Relaxed structures: Ta2WMn

Films of Ta2WMn with (110) faces were cut to different thicknesses. Each has the bulk's composition, and bare surfaces. The in-plane lattice was held at the bulk's, and all atoms relaxed.

Ta2WMn (Fm-3m), relaxed in PBEsol:
{"group": "Fm-3m", "cell": {"a": 6.256}, "sites": [["Mn", "4b", 0, 0, 0.5], ["Ta", "8c", 0.25, 0.25, 0.25], ["W", "4a", 0, 0, 0]]}

The (110) surface of Ta2WMn (Fm-3m), 4.4 Å film, relaxed in PBEsol:
8
Lattice="4.4236 0 0 0 6.2559 0 0 0 15.2118" pbc="T T F"
W 2.212 3.128 6.499
Ta 0 1.514 6.569
Ta 0 4.742 6.569
Mn 2.212 0 6.785
Mn 0 3.128 8.427
Ta 2.212 1.614 8.643
Ta 2.212 4.642 8.643
W 0 0 8.713

The (110) surface of Ta2WMn (Fm-3m), 4.4 Å film, relaxed in r2SCAN:
8
Lattice="4.4497 0 0 0 6.2928 0 0 0 15.2118" pbc="T T F"
W 2.225 3.146 6.487
Ta 0 1.515 6.568
Ta 0 4.777 6.568
Mn 2.225 0 6.784
Mn 0 3.146 8.428
Ta 2.225 1.631 8.644
Ta 2.225 4.662 8.644
W 0 0 8.725

The (110) surface of Ta2WMn (Fm-3m), 6.6 Å film, spin-polarized, relaxed in PBEsol:
12
Lattice="4.4236 0 0 0 6.2559 0 0 0 17.4236" pbc="T T F"
Ta 0 1.563 6.524
W 2.212 3.128 6.52
Ta 0 4.693 6.524
Mn 2.212 0 6.627
W 0 0 8.712
Ta 2.212 1.602 8.712
Mn 0 3.128 8.712
Ta 2.212 4.654 8.712
Mn 2.212 0 10.797
Ta 0 1.563 10.9
W 2.212 3.128 10.904
Ta 0 4.693 10.9

The (110) surface of Ta2WMn (Fm-3m), 6.6 Å film, spin-polarized, relaxed in r2SCAN (doubtful):
12
Lattice="4.4497 0 0 0 6.2928 0 0 0 17.4236" pbc="T T F"
Mn 2.225 0 6.49
Ta 0 1.626 6.512
W 2.225 3.146 6.522
Ta 0 4.667 6.512
W 0 0 8.712
Ta 2.225 1.632 8.712
Mn 0 3.146 8.712
Ta 2.225 4.66 8.712
Mn 2.225 0 10.934
Ta 0 1.626 10.911
W 2.225 3.146 10.902
Ta 0 4.667 10.911

The (110) surface of Ta2WMn (Fm-3m), 8.8 Å film, spin-polarized, relaxed in PBEsol:
16
Lattice="4.4236 0 0 0 6.2559 0 0 0 19.6354" pbc="T T F"
Ta 0 1.566 6.539
W 2.212 3.128 6.521
Ta 0 4.69 6.539
Mn 2.212 0 6.633
W 0 0 8.71
Ta 2.212 1.584 8.705
Mn 0 3.128 8.685
Ta 2.212 4.672 8.705
Ta 0 1.544 10.93
W 2.212 3.128 10.926
Ta 0 4.712 10.93
Mn 2.212 0 10.951
Mn 0 3.128 13.003
W 0 0 13.114
Ta 2.212 1.562 13.096
Ta 2.212 4.694 13.096

The (110) surface of Ta2WMn (Fm-3m), 8.8 Å film, spin-polarized, relaxed in r2SCAN (doubtful):
16
Lattice="4.4497 0 0 0 6.2928 0 0 0 19.6354" pbc="T T F"
Mn 2.225 0 6.438
Ta 0 1.636 6.525
W 2.225 3.146 6.513
Ta 0 4.657 6.525
W 0 0 8.664
Ta 2.225 1.605 8.721
Mn 0 3.146 8.686
Ta 2.225 4.687 8.721
Mn 2.225 0 10.949
Ta 0 1.541 10.914
Ta 0 4.752 10.914
W 2.225 3.146 10.971
W 0 0 13.122
Ta 2.225 1.511 13.11
Ta 2.225 4.782 13.11
Mn 0 3.146 13.198

The (110) surface of Ta2WMn (Fm-3m), 11.1 Å film, spin-polarized, relaxed in PBEsol:
20
Lattice="4.4236 0 0 0 6.2559 0 0 0 21.8472" pbc="T T F"
Ta 0 1.571 6.537
W 2.212 3.128 6.526
Ta 0 4.685 6.537
Mn 2.212 0 6.619
W 0 0 8.7
Ta 2.212 1.581 8.721
Mn 0 3.128 8.675
Ta 2.212 4.675 8.721
Mn 2.212 0 10.924
Ta 0 1.557 10.924
W 2.212 3.128 10.924
Ta 0 4.699 10.924
W 0 0 13.148
Ta 2.212 1.581 13.126
Ta 2.212 4.675 13.126
Mn 0 3.128 13.172
Mn 2.212 0 15.228
Ta 0 1.571 15.31
W 2.212 3.128 15.321
Ta 0 4.685 15.31

The (110) surface of Ta2WMn (Fm-3m), 11.1 Å film, spin-polarized, relaxed in r2SCAN (doubtful):
20
Lattice="4.4497 0 0 0 6.2928 0 0 0 21.8472" pbc="T T F"
Mn 2.225 0 6.45
Ta 0 1.636 6.517
W 2.225 3.146 6.487
Ta 0 4.657 6.517
W 0 0 8.67
Ta 2.225 1.606 8.694
Mn 0 3.146 8.659
Ta 2.225 4.686 8.694
Mn 2.225 0 10.924
Ta 0 1.579 10.924
W 2.225 3.146 10.924
Ta 0 4.714 10.924
W 0 0 13.177
Ta 2.225 1.606 13.153
Mn 0 3.146 13.188
Ta 2.225 4.686 13.153
Ta 0 1.636 15.33
Ta 0 4.657 15.33
Mn 2.225 0 15.398
W 2.225 3.146 15.36
